Relaxed structures: MgAgZn

In MgAgZn, every Mg atom was replaced by Al, Cd or In. Each began in the structure of MgAgZn, and the atoms and the lattice relaxed within its symmetry.

MgAgZn (P-6m2), relaxed in PBEsol (our DFT code):
{"group": "P-6m2", "cell": {"a": 4.473, "c": 2.946}, "sites": [["Ag", "1d", "1/3", "2/3", 0.5], ["Mg", "1a", 0, 0, 0], ["Zn", "1f", "2/3", "1/3", 0.5]]}

MgAgZn (P-6m2), relaxed in AM05 (VASP):
{"group": "P-6m2", "cell": {"a": 4.483, "c": 2.944}, "sites": [["Ag", "1d", "1/3", "2/3", 0.5], ["Mg", "1a", 0, 0, 0], ["Zn", "1f", "2/3", "1/3", 0.5]]}

MgAgZn (P-6m2), relaxed in vdW-DF3-opt2 (Quantum ESPRESSO):
{"group": "P-6m2", "cell": {"a": 4.496, "c": 2.967}, "sites": [["Ag", "1d", "1/3", "2/3", 0.5], ["Mg", "1a", 0, 0, 0], ["Zn", "1f", "2/3", "1/3", 0.5]]}

MgAgZn (P-6m2), relaxed in LAK (VASP):
{"group": "P-6m2", "cell": {"a": 4.612, "c": 3.008}, "sites": [["Ag", "1d", "1/3", "2/3", 0.5], ["Mg", "1a", 0, 0, 0], ["Zn", "1f", "2/3", "1/3", 0.5]]}

MgAgZn (P-6m2), relaxed in HSE06 (our DFT code):
{"group": "P-6m2", "cell": {"a": 4.542, "c": 3.006}, "sites": [["Ag", "1d", "1/3", "2/3", 0.5], ["Mg", "1a", 0, 0, 0], ["Zn", "1f", "2/3", "1/3", 0.5]]}

MgAgZn (P-6m2), relaxed in WC (SIESTA):
{"group": "P-6m2", "cell": {"a": 4.495, "c": 2.913}, "sites": [["Ag", "1d", "1/3", "2/3", 0.5], ["Mg", "1a", 0, 0, 0], ["Zn", "1f", "2/3", "1/3", 0.5]]}

AlAgZn (P-6m2), unstable to distortion according to a learned potential, relaxed in PBEsol (our DFT code):
{"group": "P-6m2", "cell": {"a": 4.471, "c": 2.778}, "sites": [["Ag", "1d", "1/3", "2/3", 0.5], ["Al", "1a", 0, 0, 0], ["Zn", "1f", "2/3", "1/3", 0.5]]}

AlAgZn (P-6m2), unstable to distortion according to a learned potential, relaxed in AM05 (VASP):
{"group": "P-6m2", "cell": {"a": 4.469, "c": 2.774}, "sites": [["Ag", "1d", "1/3", "2/3", 0.5], ["Al", "1a", 0, 0, 0], ["Zn", "1f", "2/3", "1/3", 0.5]]}

AlAgZn (P-6m2), unstable to distortion according to a learned potential, relaxed in vdW-DF3-opt2 (Quantum ESPRESSO):
{"group": "P-6m2", "cell": {"a": 4.524, "c": 2.79}, "sites": [["Ag", "1d", "1/3", "2/3", 0.5], ["Al", "1a", 0, 0, 0], ["Zn", "1f", "2/3", "1/3", 0.5]]}

AlAgZn (P-6m2), unstable to distortion according to a learned potential, relaxed in LAK (VASP):
{"group": "P-6m2", "cell": {"a": 4.581, "c": 2.843}, "sites": [["Ag", "1d", "1/3", "2/3", 0.5], ["Al", "1a", 0, 0, 0], ["Zn", "1f", "2/3", "1/3", 0.5]]}

AlAgZn (P-6m2), unstable to distortion according to a learned potential, relaxed in HSE06 (our DFT code):
{"group": "P-6m2", "cell": {"a": 4.596, "c": 2.764}, "sites": [["Ag", "1d", "1/3", "2/3", 0.5], ["Al", "1a", 0, 0, 0], ["Zn", "1f", "2/3", "1/3", 0.5]]}

AlAgZn (P-6m2), unstable to distortion according to a learned potential, relaxed in WC (SIESTA):
{"group": "P-6m2", "cell": {"a": 4.486, "c": 2.771}, "sites": [["Ag", "1d", "1/3", "2/3", 0.5], ["Al", "1a", 0, 0, 0], ["Zn", "1f", "2/3", "1/3", 0.5]]}

CdAgZn (P-6m2), unstable to distortion according to a learned potential, relaxed in PBEsol (our DFT code):
{"group": "P-6m2", "cell": {"a": 4.534, "c": 2.858}, "sites": [["Ag", "1d", "1/3", "2/3", 0.5], ["Cd", "1a", 0, 0, 0], ["Zn", "1f", "2/3", "1/3", 0.5]]}

CdAgZn (P-6m2), unstable to distortion according to a learned potential, relaxed in AM05 (VASP):
{"group": "P-6m2", "cell": {"a": 4.542, "c": 2.858}, "sites": [["Ag", "1d", "1/3", "2/3", 0.5], ["Cd", "1a", 0, 0, 0], ["Zn", "1f", "2/3", "1/3", 0.5]]}

CdAgZn (P-6m2), unstable to distortion according to a learned potential, relaxed in vdW-DF3-opt2 (Quantum ESPRESSO):
{"group": "P-6m2", "cell": {"a": 4.569, "c": 2.898}, "sites": [["Ag", "1d", "1/3", "2/3", 0.5], ["Cd", "1a", 0, 0, 0], ["Zn", "1f", "2/3", "1/3", 0.5]]}

CdAgZn (P-6m2), unstable to distortion according to a learned potential, relaxed in LAK (VASP):
{"group": "P-6m2", "cell": {"a": 4.709, "c": 3.011}, "sites": [["Ag", "1d", "1/3", "2/3", 0.5], ["Cd", "1a", 0, 0, 0], ["Zn", "1f", "2/3", "1/3", 0.5]]}

CdAgZn (P-6m2), unstable to distortion according to a learned potential, relaxed in HSE06 (our DFT code):
{"group": "P-6m2", "cell": {"a": 4.624, "c": 2.91}, "sites": [["Ag", "1d", "1/3", "2/3", 0.5], ["Cd", "1a", 0, 0, 0], ["Zn", "1f", "2/3", "1/3", 0.5]]}

CdAgZn (P-6m2), unstable to distortion according to a learned potential, relaxed in WC (SIESTA):
{"group": "P-6m2", "cell": {"a": 4.548, "c": 2.843}, "sites": [["Ag", "1d", "1/3", "2/3", 0.5], ["Cd", "1a", 0, 0, 0], ["Zn", "1f", "2/3", "1/3", 0.5]]}

InAgZn (P-6m2), unstable to distortion according to a learned potential, relaxed in PBEsol (our DFT code):
{"group": "P-6m2", "cell": {"a": 4.509, "c": 3.196}, "sites": [["Ag", "1d", "1/3", "2/3", 0.5], ["In", "1a", 0, 0, 0], ["Zn", "1f", "2/3", "1/3", 0.5]]}

InAgZn (P-6m2), unstable to distortion according to a learned potential, relaxed in AM05 (VASP):
{"group": "P-6m2", "cell": {"a": 4.528, "c": 3.161}, "sites": [["Ag", "1d", "1/3", "2/3", 0.5], ["In", "1a", 0, 0, 0], ["Zn", "1f", "2/3", "1/3", 0.5]]}

InAgZn (P-6m2), unstable to distortion according to a learned potential, relaxed in vdW-DF3-opt2 (Quantum ESPRESSO):
{"group": "P-6m2", "cell": {"a": 4.541, "c": 3.278}, "sites": [["Ag", "1d", "1/3", "2/3", 0.5], ["In", "1a", 0, 0, 0], ["Zn", "1f", "2/3", "1/3", 0.5]]}

InAgZn (P-6m2), unstable to distortion according to a learned potential, relaxed in LAK (VASP):
{"group": "P-6m2", "cell": {"a": 4.682, "c": 3.349}, "sites": [["Ag", "1d", "1/3", "2/3", 0.5], ["In", "1a", 0, 0, 0], ["Zn", "1f", "2/3", "1/3", 0.5]]}

InAgZn (P-6m2), unstable to distortion according to a learned potential, relaxed in HSE06 (our DFT code):
{"group": "P-6m2", "cell": {"a": 4.593, "c": 3.237}, "sites": [["Ag", "1d", "1/3", "2/3", 0.5], ["In", "1a", 0, 0, 0], ["Zn", "1f", "2/3", "1/3", 0.5]]}

InAgZn (P-6m2), unstable to distortion according to a learned potential, relaxed in WC (SIESTA):
{"group": "P-6m2", "cell": {"a": 4.543, "c": 3.164}, "sites": [["Ag", "1d", "1/3", "2/3", 0.5], ["In", "1a", 0, 0, 0], ["Zn", "1f", "2/3", "1/3", 0.5]]}

AlAgZn (P-6m2), held on the lattice of MgAgZn, relaxed in r2SCAN (our DFT code):
{"group": "P-6m2", "cell": {"a": 4.498, "c": 2.969}, "sites": [["Ag", "1d", "1/3", "2/3", 0.5], ["Al", "1a", 0, 0, 0], ["Zn", "1f", "2/3", "1/3", 0.5]]}

AlAgZn (P-6m2), held on the lattice of MgAgZn, relaxed in PBEsol (our DFT code):
{"group": "P-6m2", "cell": {"a": 4.473, "c": 2.946}, "sites": [["Ag", "1d", "1/3", "2/3", 0.5], ["Al", "1a", 0, 0, 0], ["Zn", "1f", "2/3", "1/3", 0.5]]}

AlAgZn (P-6m2), held on the lattice of MgAgZn, relaxed in AM05 (VASP):
{"group": "P-6m2", "cell": {"a": 4.483, "c": 2.944}, "sites": [["Ag", "1d", "1/3", "2/3", 0.5], ["Al", "1a", 0, 0, 0], ["Zn", "1f", "2/3", "1/3", 0.5]]}

AlAgZn (P-6m2), held on the lattice of MgAgZn, relaxed in vdW-DF3-opt2 (Quantum ESPRESSO):
{"group": "P-6m2", "cell": {"a": 4.496, "c": 2.967}, "sites": [["Ag", "1d", "1/3", "2/3", 0.5], ["Al", "1a", 0, 0, 0], ["Zn", "1f", "2/3", "1/3", 0.5]]}

AlAgZn (P-6m2), held on the lattice of MgAgZn, relaxed in LAK (VASP):
{"group": "P-6m2", "cell": {"a": 4.612, "c": 3.008}, "sites": [["Ag", "1d", "1/3", "2/3", 0.5], ["Al", "1a", 0, 0, 0], ["Zn", "1f", "2/3", "1/3", 0.5]]}

AlAgZn (P-6m2), held on the lattice of MgAgZn, relaxed in HSE06 (our DFT code):
{"group": "P-6m2", "cell": {"a": 4.548, "c": 2.992}, "sites": [["Ag", "1d", "1/3", "2/3", 0.5], ["Al", "1a", 0, 0, 0], ["Zn", "1f", "2/3", "1/3", 0.5]]}

AlAgZn (P-6m2), held on the lattice of MgAgZn, relaxed in WC (SIESTA):
{"group": "P-6m2", "cell": {"a": 4.495, "c": 2.913}, "sites": [["Ag", "1d", "1/3", "2/3", 0.5], ["Al", "1a", 0, 0, 0], ["Zn", "1f", "2/3", "1/3", 0.5]]}
